Magnetic moments of RbNa2MnO3 (Pnma)

The starting structure is that of KNa2GaO3 (Pnma), with Ga replaced by Mn, and K replaced by Rb.

VASP relaxed the atoms and the lattice in PBE+U, with PBE PAW potentials (O, Na_pv, Mn_pv, Rb_sv), a 520 eV cutoff, Gaussian smearing of 0.05 eV, U = 3.9 eV on Mn d and 4×4×2 k-points along the computed cell's own vectors. r2SCAN was run once at that geometry, with no U, from the same starting spins. The spins are collinear and spin–orbit coupling is left out, so no moment has an orbital part. An atom's moment is the part within a sphere round it, so the atoms' moments needn't add up to the cell's. In a test, such moments on V to Ni lay typically 0.2 to 0.4 μB from measured ordered moments. In a test, a search of spin orders like the one below ended with antiparallel spins for three in four known antiferromagnets, and with parallel ones for seven in eight ferromagnets.

Computing times, on virtual CPUs of a shared server
Method | k-points | Work | Runs | Total CPU time
PBE+U (VASP) | 4×4×2 | 1 cell of 28 atoms, relaxed | 4 | 5 h
r2SCAN (VASP) | 4×4×2 | 1 cell of 28 atoms, fixed geometry | 1 | 2.3 h
A total includes any relaxation, mostly from another method's geometry, and further runs for band edges, spin states, other properties or references, whose cells and meshes can differ.

The PBE+U formation energy is against the pure elements, each relaxed by the same method but with no U on Mn. It includes the fitted corrections of Wang et al. (2021) that the Materials Project uses: −0.687 eV for each O and −1.668 eV for each Mn. In a test on known compounds, such values lay typically 0.05 eV per atom from measured enthalpies, and over 0.18 in one case of ten. It doesn't show whether the crystal is stable against other compounds.

Property | Method and value
Net spin moment of the 28-atom cell | PBE+U gives 16.00 μB, r2SCAN gives 16.00 μB
Formation energy | PBE+U gives −1.718 eV/atom
Volume | PBE+U gives 16.03 Å³ per atom

In PBE+U the state given has parallel spins, and a gap at the computed k-points. Its spins started with sizes of 5 μB on Mn. The crystal was first relaxed from a start with parallel spins, and two other patterns of signs were then tried at that geometry. The first state is the one given. The nearest other had antiparallel spins that cancel, and lay 3 meV per atom of Mn above it. So small a difference leaves the true order open. The relaxation kept the symmetry of the atoms and their starting spins. Any distortions of under 0.02 Å were then averaged out.

The crystal is orthorhombic (Pnma). Its 28-atom cell in fractional coordinates:
a, b, c = 6.638, 6.482, 10.429 Å; α, β, γ = 90°, 90°, 90°
O 0.2401 0.25 0.6796
O 0 0.5 0
O 0 0 0
O 0.7009 0.25 0.1537
O 0.2991 0.75 0.8463
O 0.2009 0.25 0.3463
O 0.7991 0.75 0.6537
O 0.2599 0.75 0.1796
O 0.5 0 0.5
O 0.5 0.5 0.5
O 0.7599 0.75 0.3204
O 0.7401 0.25 0.8204
Na 0.4857 0.4903 0.2714
Na 0.0143 0.5097 0.7714
Na 0.9857 0.4903 0.2286
Na 0.4857 0.0097 0.2714
Na 0.5143 0.5097 0.7286
Na 0.5143 0.9903 0.7286
Na 0.0143 0.9903 0.7714
Na 0.9857 0.0097 0.2286
Mn 0.3331 0.25 0.5081
Mn 0.8331 0.25 0.9919
Mn 0.1669 0.75 0.0081
Mn 0.6669 0.75 0.4919
Rb 0.1595 0.75 0.4726
Rb 0.3405 0.25 0.9726
Rb 0.8405 0.25 0.5274
Rb 0.6595 0.75 0.0274

Spin moments in μB, in the same order of atoms:
PBE+U: −0.02 −0.06 −0.06 −0.02 −0.02 −0.02 −0.02 −0.02 −0.06 −0.06 −0.02 −0.02 0.00 0.00 0.00 0.00 0.00 0.00 0.00 0.00 3.90 3.90 3.90 3.90 0.01 0.01 0.01 0.01
r2SCAN: 0.05 0.00 0.00 0.05 0.05 0.05 0.05 0.05 0.00 0.00 0.05 0.05 0.00 0.00 0.00 0.00 0.00 0.00 0.00 0.00 3.67 3.67 3.67 3.67 0.00 0.00 0.00 0.00